Trigonal Sr3Ag2Zn2As4 from first principles

Sr3Ag2Zn2As4 was modelled from Sr3Cu2Zn2As4 (P-3m1) by replacing Cu by Ag.

Method
VASP relaxed the cell in r2SCAN, with PBE PAW potentials (Zn, As, Sr_sv, Ag), a 520 eV cutoff, Gaussian smearing of 0.1 eV. A copy was also relaxed with PBEsol (GPAW) and the machine-learned potential PET-MAD-S 1.6.

Computing times, on virtual CPUs of a shared AMD EPYC server
Method | k-points | One run
r2SCAN (VASP) | 9×9×2 | not given
r2SCAN (GPAW) | 9×9×2 | 14 min on 8 CPUs
PBEsol (GPAW) | 9×9×2 | 7.1 min on 4 CPUs
HSE06 (VASP) | 8×8×2 | not given
PET-MAD-S 1.6 | n/a | under 1 s on 1 CPU
One run is the wall time to compute the 11-atom cell from scratch, at fixed geometry with those k-points, plus any analysis of its bands, orbitals and charges, which differs between methods. HSE06 (VASP) takes its exact exchange from every second k-point along each axis.

Properties
Property | r2SCAN | PBEsol | PET-MAD-S 1.6
Formation energy (eV/atom) | −0.855 | −0.710 | −0.855
Volume per atom (Å³) | 24.07 | 23.39 | 24.02
Bulk modulus (GPa) | n/a | n/a | 55

It has no band gap in r2SCAN. It has none in HSE06 either.

Stability
At 0 K, PET-MAD-S 1.6 finds no imaginary vibration in a supercell of 44 atoms.

Structure
data_Sr3Ag2Zn2As4
_symmetry_space_group_name_H-M 'P-3m1'
_symmetry_Int_Tables_number 164
_cell_length_a 4.426
_cell_length_b 4.426
_cell_length_c 15.606
_cell_angle_alpha 90
_cell_angle_beta 90
_cell_angle_gamma 120
loop_
_atom_site_label
_atom_site_fract_x
_atom_site_fract_y
_atom_site_fract_z
Ag1 0.3333 0.6667 0.1382
Zn1 0.6667 0.3333 0.4402
As1 0.3333 0.6667 0.3964
As2 0.6667 0.3333 0.1363
Sr1 0 0 0
Sr2 0 0 0.2741